Relaxed structures: Mg2SiO4

Biaxial strain was applied to Mg2SiO4 in the (110) plane. Positive strain is tensile. The atoms and the rest of the lattice relaxed, so that the only stress is the imposed one.

Mg2SiO4 (Fd-3m), +1% biaxial strain in the (110) plane, relaxed in r2SCAN (our DFT code):
{"group": "Imma", "cell": {"a": 5.67, "b": 5.757, "c": 8.142}, "sites": [["Mg", "4b", 0, 0, 0.5], ["Mg", "4c", 0.25, 0.25, 0.25], ["O", "8h", 0, 0.0131, 0.7565], ["O", "8i", 0.2387, 0.25, 0.9945], ["Si", "4e", 0, 0.25, 0.8748]]}

Mg2SiO4 (Fd-3m), +1% biaxial strain in the (110) plane, relaxed in PBEsol (our DFT code):
{"group": "Imma", "cell": {"a": 5.681, "b": 5.77, "c": 8.16}, "sites": [["Mg", "4b", 0, 0, 0.5], ["Mg", "4c", 0.25, 0.25, 0.25], ["O", "8h", 0, 0.0127, 0.7562], ["O", "8i", 0.2391, 0.25, 0.9948], ["Si", "4e", 0, 0.25, 0.8748]]}

Mg2SiO4 (Fd-3m), +1% biaxial strain in the (110) plane, relaxed in r2SCAN+D4 (our DFT code):
{"group": "Imma", "cell": {"a": 5.657, "b": 5.744, "c": 8.123}, "sites": [["Mg", "4b", 0, 0, 0.5], ["Mg", "4c", 0.25, 0.25, 0.25], ["O", "8h", 0, 0.0129, 0.7563], ["O", "8i", 0.2389, 0.25, 0.9947], ["Si", "4e", 0, 0.25, 0.8748]]}

Mg2SiO4 (Fd-3m), +1% biaxial strain in the (110) plane, relaxed in SCAN+rVV10 (VASP):
{"group": "Imma", "cell": {"a": 5.645, "b": 5.732, "c": 8.107}, "sites": [["Mg", "4b", 0, 0, 0.5], ["Mg", "4c", 0.25, 0.25, 0.25], ["O", "8h", 0, 0.0124, 0.756], ["O", "8i", 0.2393, 0.25, 0.9948], ["Si", "4e", 0, 0.25, 0.8747]]}

Mg2SiO4 (Fd-3m), +2% biaxial strain in the (110) plane, relaxed in r2SCAN (our DFT code):
{"group": "Imma", "cell": {"a": 5.642, "b": 5.814, "c": 8.223}, "sites": [["Mg", "4b", 0, 0, 0.5], ["Mg", "4c", 0.25, 0.25, 0.25], ["O", "8h", 0, 0.0144, 0.7573], ["O", "8i", 0.239, 0.25, 0.9948], ["Si", "4e", 0, 0.25, 0.8747]]}

Mg2SiO4 (Fd-3m), +2% biaxial strain in the (110) plane, relaxed in PBEsol (our DFT code):
{"group": "Imma", "cell": {"a": 5.651, "b": 5.827, "c": 8.241}, "sites": [["Mg", "4b", 0, 0, 0.5], ["Mg", "4c", 0.25, 0.25, 0.25], ["O", "8h", 0, 0.014, 0.757], ["O", "8i", 0.2395, 0.25, 0.9951], ["Si", "4e", 0, 0.25, 0.8747]]}

Mg2SiO4 (Fd-3m), +2% biaxial strain in the (110) plane, relaxed in r2SCAN+D4 (our DFT code):
{"group": "Imma", "cell": {"a": 5.628, "b": 5.801, "c": 8.204}, "sites": [["Mg", "4b", 0, 0, 0.5], ["Mg", "4c", 0.25, 0.25, 0.25], ["O", "8h", 0, 0.0142, 0.7571], ["O", "8i", 0.2393, 0.25, 0.995], ["Si", "4e", 0, 0.25, 0.8747]]}

Mg2SiO4 (Fd-3m), +2% biaxial strain in the (110) plane, relaxed in SCAN+rVV10 (VASP):
{"group": "Imma", "cell": {"a": 5.618, "b": 5.789, "c": 8.187}, "sites": [["Mg", "4b", 0, 0, 0.5], ["Mg", "4c", 0.25, 0.25, 0.25], ["O", "8h", 0, 0.0135, 0.7565], ["O", "8i", 0.2395, 0.25, 0.9949], ["Si", "4e", 0, 0.25, 0.8742]]}

Mg2SiO4 (Fd-3m), +3% biaxial strain in the (110) plane, relaxed in r2SCAN (our DFT code):
{"group": "Imma", "cell": {"a": 5.615, "b": 5.871, "c": 8.303}, "sites": [["Mg", "4b", 0, 0, 0.5], ["Mg", "4c", 0.25, 0.25, 0.25], ["O", "8h", 0, 0.0157, 0.7582], ["O", "8i", 0.2395, 0.25, 0.995], ["Si", "4e", 0, 0.25, 0.8747]]}

Mg2SiO4 (Fd-3m), +3% biaxial strain in the (110) plane, relaxed in PBEsol (our DFT code):
{"group": "Imma", "cell": {"a": 5.624, "b": 5.884, "c": 8.322}, "sites": [["Mg", "4b", 0, 0, 0.5], ["Mg", "4c", 0.25, 0.25, 0.25], ["O", "8h", 0, 0.0153, 0.7579], ["O", "8i", 0.2399, 0.25, 0.9954], ["Si", "4e", 0, 0.25, 0.8746]]}

Mg2SiO4 (Fd-3m), +3% biaxial strain in the (110) plane, relaxed in r2SCAN+D4 (our DFT code):
{"group": "Imma", "cell": {"a": 5.602, "b": 5.858, "c": 8.284}, "sites": [["Mg", "4b", 0, 0, 0.5], ["Mg", "4c", 0.25, 0.25, 0.25], ["O", "8h", 0, 0.0155, 0.758], ["O", "8i", 0.2397, 0.25, 0.9952], ["Si", "4e", 0, 0.25, 0.8747]]}

Mg2SiO4 (Fd-3m), +3% biaxial strain in the (110) plane, relaxed in SCAN+rVV10 (VASP):
{"group": "Imma", "cell": {"a": 5.591, "b": 5.846, "c": 8.267}, "sites": [["Mg", "4b", 0, 0, 0.5], ["Mg", "4c", 0.25, 0.25, 0.25], ["O", "8h", 0, 0.0147, 0.7572], ["O", "8i", 0.2398, 0.25, 0.9949], ["Si", "4e", 0, 0.25, 0.8739]]}

Mg2SiO4 (Fd-3m), +3% biaxial strain in the (110) plane, other dimensions held, relaxed in r2SCAN (our DFT code):
{"group": "Imma", "cell": {"a": 5.7, "b": 5.871, "c": 8.303}, "sites": [["Mg", "4b", 0, 0, 0.5], ["Mg", "4c", 0.25, 0.25, 0.25], ["O", "8h", 0, 0.0153, 0.758], ["O", "8i", 0.2383, 0.25, 0.9942], ["Si", "4e", 0, 0.25, 0.8749]]}

Mg2SiO4 (Fd-3m), +3% biaxial strain in the (110) plane, other dimensions held, relaxed in PBEsol (our DFT code):
{"group": "Imma", "cell": {"a": 5.713, "b": 5.884, "c": 8.322}, "sites": [["Mg", "4b", 0, 0, 0.5], ["Mg", "4c", 0.25, 0.25, 0.25], ["O", "8h", 0, 0.0149, 0.7577], ["O", "8i", 0.2387, 0.25, 0.9945], ["Si", "4e", 0, 0.25, 0.8748]]}

Mg2SiO4 (Fd-3m), +3% biaxial strain in the (110) plane, other dimensions held, relaxed in r2SCAN+D4 (our DFT code):
{"group": "Imma", "cell": {"a": 5.687, "b": 5.858, "c": 8.284}, "sites": [["Mg", "4b", 0, 0, 0.5], ["Mg", "4c", 0.25, 0.25, 0.25], ["O", "8h", 0, 0.015, 0.7578], ["O", "8i", 0.2385, 0.25, 0.9944], ["Si", "4e", 0, 0.25, 0.8748]]}

Mg2SiO4 (Fd-3m), +3% biaxial strain in the (110) plane, other dimensions held, relaxed in SCAN+rVV10 (VASP):
{"group": "Imma", "cell": {"a": 5.676, "b": 5.846, "c": 8.267}, "sites": [["Mg", "4b", 0, 0, 0.5], ["Mg", "4c", 0.25, 0.25, 0.25], ["O", "8h", 0, 0.0143, 0.7572], ["O", "8i", 0.2388, 0.25, 0.9944], ["Si", "4e", 0, 0.25, 0.8744]]}
